Relaxed structures: Mn2ZrWO8

Films of Mn2ZrWO8 with (010) faces were cut to different thicknesses. Each has the bulk's composition, and bare surfaces. Indices refer to the conventional cell of the ordered crystal (Cmmm). The in-plane lattice was held at the bulk's, and all atoms relaxed.

Mn2ZrWO8 (Cmmm), spin-polarized, not the ground state, relaxed in PBEsol:
{"group": "Cmmm", "cell": {"a": 6.497, "b": 6.972, "c": 5.994}, "sites": [["Mn", "4k", 0, 0, 0.2498], ["O", "4g", 0.1828, 0, 0], ["O", "4h", 0.1957, 0, 0.5], ["O", "8n", 0, 0.3126, 0.2694], ["W", "2c", 0, 0.5, 0.5], ["Zr", "2b", 0, 0.5, 0]]}

Mn2ZrWO8 (Cmmm), spin-polarized, not the ground state, relaxed in r2SCAN+rVV10:
{"group": "Cmmm", "cell": {"a": 6.501, "b": 6.959, "c": 6.026}, "sites": [["Mn", "4k", 0, 0, 0.2496], ["O", "4g", 0.1836, 0, 0], ["O", "4h", 0.1969, 0, 0.5], ["O", "8n", 0, 0.3134, 0.2704], ["W", "2c", 0, 0.5, 0.5], ["Zr", "2b", 0, 0.5, 0]]}

The (010) surface of Mn2ZrWO8 (Cmmm), 3.5 Å film, spin-polarized, not the ground state, relaxed in HSE06:
12
Lattice="6.0082 0 0 0 6.5028 0 0 0 15.6133" pbc="T T F"
O 1.634 0 6.543
O 4.374 0 6.543
Zr 0 0 7.807
W 3.004 0 7.807
O 0 2.095 7.807
O 3.004 2.055 7.807
Mn 1.497 3.251 7.807
Mn 4.511 3.251 7.807
O 0 4.408 7.807
O 3.004 4.448 7.807
O 1.634 0 9.071
O 4.374 0 9.071

The (010) surface of Mn2ZrWO8 (Cmmm), 3.5 Å film, spin-polarized, not the ground state, relaxed in PBEsol:
12
Lattice="5.9936 0 0 0 6.4974 0 0 0 15.6133" pbc="T T F"
O 1.622 0 6.53
O 4.371 0 6.53
Zr 0 0 7.807
W 2.997 0 7.807
O 0 2.096 7.807
O 2.997 2.055 7.807
Mn 1.494 3.249 7.807
Mn 4.5 3.249 7.807
O 0 4.401 7.807
O 2.997 4.443 7.807
O 1.622 0 9.084
O 4.371 0 9.084

The (010) surface of Mn2ZrWO8 (Cmmm), 3.5 Å film, spin-polarized, not the ground state, relaxed in r2SCAN:
12
Lattice="6.0305 0 0 0 6.5173 0 0 0 15.6133" pbc="T T F"
O 1.639 0 6.535
O 4.392 0 6.535
Zr 0 0 7.807
W 3.015 0 7.807
O 0 2.1 7.807
O 3.015 2.058 7.807
Mn 1.503 3.259 7.807
Mn 4.527 3.259 7.807
O 0 4.418 7.807
O 3.015 4.459 7.807
O 1.639 0 9.078
O 4.392 0 9.078

The (010) surface of Mn2ZrWO8 (Cmmm), 3.5 Å film, spin-polarized, not the ground state, relaxed in r2SCAN+rVV10:
12
Lattice="6.0261 0 0 0 6.501 0 0 0 15.6133" pbc="T T F"
O 1.637 0 6.535
O 4.389 0 6.535
Zr 0 0 7.807
W 3.013 0 7.807
O 0 2.094 7.807
O 3.013 2.053 7.807
Mn 1.502 3.25 7.807
Mn 4.524 3.25 7.807
O 0 4.407 7.807
O 3.013 4.448 7.807
O 1.637 0 9.079
O 4.389 0 9.079

The (010) surface of Mn2ZrWO8 (Cmmm), 7.0 Å film, spin-polarized, not the ground state, relaxed in HSE06:
24
Lattice="6.0082 0 0 0 6.5028 0 0 0 19.0993" pbc="T T F"
O 1.604 0 6.496
O 4.404 0 6.496
W 3.004 0 7.629
O 3.004 2.002 7.709
O 3.004 4.501 7.709
Zr 0 0 7.831
O 0 2.071 7.809
O 0 4.432 7.809
Mn 1.502 3.251 7.944
Mn 4.506 3.251 7.944
O 1.647 0 9.06
O 4.361 0 9.06
O 1.647 3.251 10.04
O 4.361 3.251 10.04
Mn 1.502 0 11.155
Mn 4.506 0 11.155
O 0 1.18 11.291
Zr 0 3.251 11.268
O 0 5.322 11.291
O 3.004 1.249 11.39
O 3.004 5.254 11.39
W 3.004 3.251 11.47
O 1.604 3.251 12.603
O 4.404 3.251 12.603

The (010) surface of Mn2ZrWO8 (Cmmm), 7.0 Å film, spin-polarized, not the ground state, relaxed in PBEsol:
24
Lattice="5.9936 0 0 0 6.4974 0 0 0 19.0993" pbc="T T F"
O 1.596 0 6.496
O 4.398 0 6.496
W 2.997 0 7.661
O 2.997 2.005 7.729
O 2.997 4.492 7.729
Zr 0 0 7.805
O 0 2.072 7.815
O 0 4.425 7.815
Mn 1.499 3.249 7.964
Mn 4.495 3.249 7.964
O 1.635 0 9.085
O 4.358 0 9.085
O 1.635 3.249 10.014
O 4.358 3.249 10.014
Mn 1.499 0 11.135
Mn 4.495 0 11.135
O 0 1.177 11.284
Zr 0 3.249 11.295
O 0 5.321 11.284
O 2.997 1.243 11.371
W 2.997 3.249 11.439
O 2.997 5.254 11.371
O 1.596 3.249 12.604
O 4.398 3.249 12.604

The (010) surface of Mn2ZrWO8 (Cmmm), 7.0 Å film, spin-polarized, not the ground state, relaxed in r2SCAN:
24
Lattice="6.0305 0 0 0 6.5173 0 0 0 19.0993" pbc="T T F"
O 1.607 0 6.499
O 4.424 0 6.499
W 3.015 0 7.638
O 3.015 2.005 7.715
O 3.015 4.512 7.715
Zr 0 0 7.837
O 0 2.075 7.817
O 0 4.442 7.817
Mn 1.509 3.259 7.951
Mn 4.521 3.259 7.951
O 1.654 0 9.078
O 4.377 0 9.078
O 1.654 3.259 10.021
O 4.377 3.259 10.021
Mn 1.509 0 11.148
Mn 4.521 0 11.148
O 0 1.184 11.283
Zr 0 3.259 11.263
O 0 5.334 11.283
O 3.015 1.253 11.384
O 3.015 5.264 11.384
W 3.015 3.259 11.462
O 1.607 3.259 12.601
O 4.424 3.259 12.601

The (010) surface of Mn2ZrWO8 (Cmmm), 7.0 Å film, spin-polarized, not the ground state, relaxed in r2SCAN+rVV10:
24
Lattice="6.0261 0 0 0 6.501 0 0 0 19.0993" pbc="T T F"
O 1.602 0 6.506
O 4.424 0 6.506
W 3.013 0 7.641
O 3.013 2.001 7.72
O 3.013 4.5 7.72
Zr 0 0 7.85
O 0 2.07 7.826
O 0 4.431 7.826
Mn 1.509 3.25 7.955
Mn 4.517 3.25 7.955
O 1.655 0 9.085
O 4.371 0 9.085
O 1.655 3.25 10.014
O 4.371 3.25 10.014
Mn 1.509 0 11.145
Mn 4.517 0 11.145
Zr 0 3.25 11.25
O 0 1.181 11.273
O 0 5.32 11.273
O 3.013 1.25 11.379
O 3.013 5.251 11.379
W 3.013 3.25 11.458
O 1.602 3.25 12.593
O 4.424 3.25 12.593

The (010) surface of Mn2ZrWO8 (Cmmm), 10.5 Å film, spin-polarized, not the ground state, relaxed in HSE06:
36
Lattice="6.0082 0 0 0 6.5028 0 0 0 22.5853" pbc="T T F"
O 1.598 0 6.512
O 4.41 0 6.512
W 3.004 0 7.633
O 3.004 2.016 7.678
O 0 2.074 7.748
O 0 4.428 7.748
O 3.004 4.487 7.678
Mn 1.498 3.251 7.848
Mn 4.51 3.251 7.848
Zr 0 0 7.892
O 1.657 0 9.069
O 4.351 0 9.069
O 1.625 3.251 10.002
O 4.383 3.251 10.002
Mn 1.505 0 11.293
Mn 4.503 0 11.293
O 0 1.198 11.293
O 3.004 1.3 11.293
Zr 0 3.251 11.293
W 3.004 3.251 11.293
O 3.004 5.203 11.293
O 0 5.305 11.293
O 1.625 3.251 12.584
O 4.383 3.251 12.584
O 1.657 0 13.516
O 4.351 0 13.516
Zr 0 0 14.694
Mn 1.498 3.251 14.737
Mn 4.51 3.251 14.737
O 0 2.074 14.838
O 0 4.428 14.838
O 3.004 2.016 14.907
O 3.004 4.487 14.907
W 3.004 0 14.952
O 1.598 0 16.073
O 4.41 0 16.073

The (010) surface of Mn2ZrWO8 (Cmmm), 10.5 Å film, spin-polarized, not the ground state, relaxed in PBEsol:
36
Lattice="5.9936 0 0 0 6.4974 0 0 0 22.5853" pbc="T T F"
O 1.589 0 6.545
O 4.404 0 6.545
W 2.997 0 7.701
O 2.997 2.017 7.723
O 2.997 4.48 7.723
O 0 2.076 7.775
O 0 4.422 7.775
Zr 0 0 7.893
Mn 1.496 3.249 7.894
Mn 4.498 3.249 7.894
O 1.643 0 9.128
O 4.35 0 9.128
O 1.611 3.249 9.982
O 4.382 3.249 9.982
Mn 1.503 0 11.293
Mn 4.491 0 11.293
O 0 1.196 11.293
O 2.997 1.293 11.293
Zr 0 3.249 11.293
W 2.997 3.249 11.293
O 2.997 5.204 11.293
O 0 5.302 11.293
O 1.611 3.249 12.603
O 4.382 3.249 12.603
O 1.643 0 13.458
O 4.35 0 13.458
Zr 0 0 14.693
Mn 1.496 3.249 14.691
Mn 4.498 3.249 14.691
O 0 2.076 14.811
O 0 4.422 14.811
W 2.997 0 14.885
O 2.997 2.017 14.863
O 2.997 4.48 14.863
O 1.589 0 16.041
O 4.404 0 16.041

The (010) surface of Mn2ZrWO8 (Cmmm), 10.5 Å film, spin-polarized, not the ground state, relaxed in r2SCAN+rVV10:
36
Lattice="6.0261 0 0 0 6.501 0 0 0 22.5853" pbc="T T F"
O 1.597 0 6.555
O 4.429 0 6.555
W 3.013 0 7.679
O 3.013 2.013 7.722
O 3.013 4.488 7.722
O 0 2.072 7.788
O 0 4.428 7.788
Zr 0 0 7.942
Mn 1.503 3.25 7.889
Mn 4.523 3.25 7.889
O 1.663 0 9.128
O 4.363 0 9.128
O 1.626 3.25 9.99
O 4.4 3.25 9.99
Mn 1.513 0 11.293
Mn 4.513 0 11.293
O 0 1.2 11.293
O 3.013 1.303 11.293
Zr 0 3.25 11.293
W 3.013 3.25 11.293
O 3.013 5.198 11.293
O 0 5.301 11.293
O 1.626 3.25 12.595
O 4.4 3.25 12.595
O 1.663 0 13.458
O 4.363 0 13.458
Zr 0 0 14.643
Mn 1.503 3.25 14.696
Mn 4.523 3.25 14.696
O 0 2.072 14.797
O 0 4.428 14.797
W 3.013 0 14.906
O 3.013 2.013 14.863
O 3.013 4.488 14.863
O 1.597 0 16.03
O 4.429 0 16.03
